Relaxed structures: BaTiO3

A uniaxial stress strained BaTiO3 along [110]. Positive strain is tensile. The atoms and the rest of the lattice relaxed, so that the only stress is the imposed one.

BaTiO3 (Pm-3m), -0.5% uniaxial strain along [110], relaxed in r2SCAN:
{"group": "Cmmm", "cell": {"a": 5.62, "b": 5.652, "c": 4.0}, "sites": [["Ba", "2a", 0, 0, 0], ["O", "2b", 0, 0.5, 0], ["O", "4f", 0.25, 0.25, 0.5], ["Ti", "2c", 0, 0.5, 0.5]]}

BaTiO3 (Pm-3m), -0.5% uniaxial strain along [110], relaxed in PBEsol:
{"group": "Cmmm", "cell": {"a": 5.586, "b": 5.619, "c": 3.976}, "sites": [["Ba", "2a", 0, 0, 0], ["O", "2b", 0, 0.5, 0], ["O", "4f", 0.25, 0.25, 0.5], ["Ti", "2c", 0, 0.5, 0.5]]}

BaTiO3 (Pm-3m), +0.5% uniaxial strain along [110], relaxed in r2SCAN:
{"group": "Cmmm", "cell": {"a": 5.645, "b": 5.677, "c": 3.988}, "sites": [["Ba", "2a", 0, 0, 0], ["O", "2b", 0, 0.5, 0], ["O", "4f", 0.25, 0.25, 0.5], ["Ti", "2c", 0, 0.5, 0.5]]}

BaTiO3 (Pm-3m), +0.5% uniaxial strain along [110], relaxed in PBEsol:
{"group": "Cmmm", "cell": {"a": 5.61, "b": 5.642, "c": 3.964}, "sites": [["Ba", "2a", 0, 0, 0], ["O", "2b", 0, 0.5, 0], ["O", "4f", 0.25, 0.25, 0.5], ["Ti", "2c", 0, 0.5, 0.5]]}

BaTiO3 (Pm-3m), +1% uniaxial strain along [110], relaxed in r2SCAN:
{"group": "Cmmm", "cell": {"a": 5.641, "b": 5.705, "c": 3.982}, "sites": [["Ba", "2a", 0, 0, 0], ["O", "2b", 0, 0.5, 0], ["O", "4f", 0.25, 0.25, 0.5], ["Ti", "2c", 0, 0.5, 0.5]]}

BaTiO3 (Pm-3m), +1% uniaxial strain along [110], relaxed in PBEsol:
{"group": "Cmmm", "cell": {"a": 5.605, "b": 5.67, "c": 3.958}, "sites": [["Ba", "2a", 0, 0, 0], ["O", "2b", 0, 0.5, 0], ["O", "4f", 0.25, 0.25, 0.5], ["Ti", "2c", 0, 0.5, 0.5]]}

BaTiO3 (Pm-3m), +1% uniaxial strain along [110], other dimensions held, relaxed in r2SCAN:
{"group": "Cmmm", "cell": {"a": 5.649, "b": 5.705, "c": 3.994}, "sites": [["Ba", "2a", 0, 0, 0], ["O", "2b", 0, 0.5, 0], ["O", "4f", 0.25, 0.25, 0.5], ["Ti", "2c", 0, 0.5, 0.5]]}

BaTiO3 (Pm-3m), +1% uniaxial strain along [110], other dimensions held, relaxed in PBEsol:
{"group": "Cmmm", "cell": {"a": 5.614, "b": 5.67, "c": 3.97}, "sites": [["Ba", "2a", 0, 0, 0], ["O", "2b", 0, 0.5, 0], ["O", "4f", 0.25, 0.25, 0.5], ["Ti", "2c", 0, 0.5, 0.5]]}
